Relaxed structures: SrCo2Al9

In SrCo2Al9, every Co atom was replaced by Ni, Cu or Pt. Each began in the structure of SrCo2Al9, and the atoms and the lattice relaxed within its symmetry.

SrCo2Al9 (P6/mmm), relaxed in rMS-RPBEl (VASP):
{"group": "P6/mmm", "cell": {"a": 7.909, "c": 3.912}, "sites": [["Al", "3f", 0, 0.5, 0], ["Al", "6m", 0.2145, 0.429, 0.5], ["Co", "2c", "1/3", "2/3", 0], ["Sr", "1a", 0, 0, 0]]}

SrNi2Al9 (P6/mmm), relaxed in rMS-RPBEl (VASP):
{"group": "P6/mmm", "cell": {"a": 7.926, "c": 3.938}, "sites": [["Al", "3f", 0, 0.5, 0], ["Al", "6m", 0.212, 0.4241, 0.5], ["Ni", "2c", "1/3", "2/3", 0], ["Sr", "1a", 0, 0, 0]]}

SrCu2Al9 (P6/mmm), relaxed in PBEsol (VASP):
{"group": "P6/mmm", "cell": {"a": 8.018, "c": 3.898}, "sites": [["Al", "3f", 0, 0.5, 0], ["Al", "6m", 0.2081, 0.4162, 0.5], ["Cu", "2c", "1/3", "2/3", 0], ["Sr", "1a", 0, 0, 0]]}

SrCu2Al9 (P6/mmm), relaxed in rMS-RPBEl (VASP):
{"group": "P6/mmm", "cell": {"a": 8.076, "c": 3.941}, "sites": [["Al", "3f", 0, 0.5, 0], ["Al", "6m", 0.2085, 0.417, 0.5], ["Cu", "2c", "1/3", "2/3", 0], ["Sr", "1a", 0, 0, 0]]}

SrPt2Al9 (P6/mmm), unstable to distortion according to a learned potential, relaxed in PBEsol (VASP):
{"group": "P6/mmm", "cell": {"a": 8.15, "c": 3.98}, "sites": [["Al", "3f", 0, 0.5, 0], ["Al", "6m", 0.2061, 0.4123, 0.5], ["Pt", "2c", "1/3", "2/3", 0], ["Sr", "1a", 0, 0, 0]]}

SrPt2Al9 (P6/mmm), unstable to distortion according to a learned potential, relaxed in rMS-RPBEl (VASP):
{"group": "P6/mmm", "cell": {"a": 8.189, "c": 4.034}, "sites": [["Al", "3f", 0, 0.5, 0], ["Al", "6m", 0.2073, 0.4147, 0.5], ["Pt", "2c", "1/3", "2/3", 0], ["Sr", "1a", 0, 0, 0]]}

SrPt2Al9 (P6/mmm), held on the lattice of SrCo2Al9, relaxed in r2SCAN (VASP):
{"group": "P6/mmm", "cell": {"a": 7.844, "c": 3.894}, "sites": [["Al", "3f", 0, 0.5, 0], ["Al", "6m", 0.2037, 0.4073, 0.5], ["Pt", "2c", "1/3", "2/3", 0], ["Sr", "1a", 0, 0, 0]]}

SrPt2Al9 (P6/mmm), held on the lattice of SrCo2Al9, relaxed in PBEsol (VASP):
{"group": "P6/mmm", "cell": {"a": 7.849, "c": 3.874}, "sites": [["Al", "3f", 0, 0.5, 0], ["Al", "6m", 0.2026, 0.4052, 0.5], ["Pt", "2c", "1/3", "2/3", 0], ["Sr", "1a", 0, 0, 0]]}

SrPt2Al9 (P6/mmm), held on the lattice of SrCo2Al9, relaxed in rMS-RPBEl (VASP):
{"group": "P6/mmm", "cell": {"a": 7.909, "c": 3.912}, "sites": [["Al", "3f", 0, 0.5, 0], ["Al", "6m", 0.2037, 0.4073, 0.5], ["Pt", "2c", "1/3", "2/3", 0], ["Sr", "1a", 0, 0, 0]]}
